Relaxed structures: Mg4SSe3

A uniaxial stress strained Mg4SSe3 along [001]. Positive strain is tensile. Indices refer to the conventional cell of the ordered crystal (Pm). On the hexagonal axes of the simpler crystal in which S and Se aren't told apart, [001] is of the type <10-10>. The atoms and the rest of the lattice relaxed, so that the only stress is the imposed one.

Mg4SSe3 (Pm), -1.2% uniaxial strain along [001], relaxed in PBEsol (VASP):
{"group": "Pm", "cell": {"a": 6.71, "b": 4.191, "c": 7.14, "beta": 90.06}, "sites": [["Mg", "1a", 0.0082, 0, 0.6767], ["Mg", "1a", 0.5059, 0, 0.3341], ["Mg", "1b", 0.008, 0.5, 0.1564], ["Mg", "1b", 0.4861, 0.5, 0.8325], ["S", "1b", 0.1203, 0.5, 0.8292], ["Se", "1a", 0.1232, 0, 0.3327], ["Se", "1a", 0.6234, 0, 0.6735], ["Se", "1b", 0.6251, 0.5, 0.1649]]}

Mg4SSe3 (Pm), -2.4% uniaxial strain along [001], relaxed in PBEsol (VASP):
{"group": "Pm", "cell": {"a": 6.729, "b": 4.216, "c": 7.053, "beta": 90.11}, "sites": [["Mg", "1a", 0.0076, 0, 0.6763], ["Mg", "1a", 0.5054, 0, 0.3344], ["Mg", "1b", 0.0071, 0.5, 0.1559], ["Mg", "1b", 0.4853, 0.5, 0.8327], ["S", "1b", 0.1207, 0.5, 0.8262], ["Se", "1a", 0.124, 0, 0.3297], ["Se", "1a", 0.6241, 0, 0.6769], ["Se", "1b", 0.6257, 0.5, 0.168]]}

Mg4SSe3 (Pm), -3.6% uniaxial strain along [001], relaxed in PBEsol (VASP):
{"group": "Pm", "cell": {"a": 6.743, "b": 4.244, "c": 6.966, "beta": 90.17}, "sites": [["Mg", "1a", 0.0072, 0, 0.6757], ["Mg", "1a", 0.5051, 0, 0.3349], ["Mg", "1b", 0.0064, 0.5, 0.1552], ["Mg", "1b", 0.4847, 0.5, 0.833], ["S", "1b", 0.1211, 0.5, 0.8227], ["Se", "1a", 0.1247, 0, 0.3262], ["Se", "1a", 0.6246, 0, 0.6807], ["Se", "1b", 0.6263, 0.5, 0.1716]]}

Mg4SSe3 (Pm), -3.6% uniaxial strain along [001], other dimensions held, relaxed in PBEsol (VASP):
{"group": "Pm", "cell": {"a": 6.688, "b": 4.168, "c": 6.966, "beta": 90.02}, "sites": [["Mg", "1a", 0.007, 0, 0.6759], ["Mg", "1a", 0.505, 0, 0.3351], ["Mg", "1b", 0.0066, 0.5, 0.1555], ["Mg", "1b", 0.4843, 0.5, 0.8331], ["S", "1b", 0.1209, 0.5, 0.825], ["Se", "1a", 0.1247, 0, 0.329], ["Se", "1a", 0.625, 0, 0.6779], ["Se", "1b", 0.6265, 0.5, 0.1685]]}
